Crystal record: Sc4NiPt2Cu (R-3m)

This crystal was modelled from Sc4RhPt2Pd (R-3m) by replacing Rh by Ni, then replacing Pd by Cu.

VASP relaxed the cell in r2SCAN, with PBE PAW potentials (Sc_sv, Ni, Cu, Pt), a 500 eV cutoff, Gaussian smearing of 0.1 eV. A copy was also relaxed with PBEsol (VASP) and the machine-learned potential PET-OMat-S.

Computing times, on virtual CPUs of a shared Intel Xeon server
Method | k-points | One run
r2SCAN (VASP) | 10×10×10 | 3 min on 12 CPUs
PBEsol (VASP) | 10×10×10 | 1.9 min on 6 CPUs
PET-OMat-S | n/a | under 1 s on 1 CPU
One run is the wall time to compute the 8-atom cell from scratch, at fixed geometry with those k-points, plus any analysis of its bands, orbitals and charges, which differs between methods.

The properties listed below are for a state with no moment on Ni. The density of states is a broadened average over interpolated bands, and can be 20% or more from the value at the Fermi level itself. The k-mesh alone can make changes of about 3% in the density of states, so its trend here is hardly resolved.

Property | r2SCAN | PBEsol | PET-OMat-S
Formation energy (eV/atom) | −0.893 | −0.827 | −0.837
Volume per atom (Å³) | 17.09 | 16.67 | 17.30
Bulk modulus (GPa) | n/a | n/a | 115
Density of states at E_F (states/eV per atom) | 0.59 | 0.65 | n/a

It has no band gap in r2SCAN.

At 0 K, PET-OMat-S finds no imaginary vibration in a supercell of 64 atoms.

The crystal is trigonal (R-3m). Its primitive cell in extended XYZ format, in Å:
8
Lattice="2.2945 3.9743 0 -2.2945 3.9743 0 0 -2.6495 7.4957" pbc="T T T"
Sc 0 0 2.78
Sc 0 5.299 4.716
Sc 0 2.65 0.909
Sc 0 2.65 6.587
Ni 0 0 0
Cu 0 2.65 3.748
Pt 0 0 5.624
Pt 0 5.299 1.872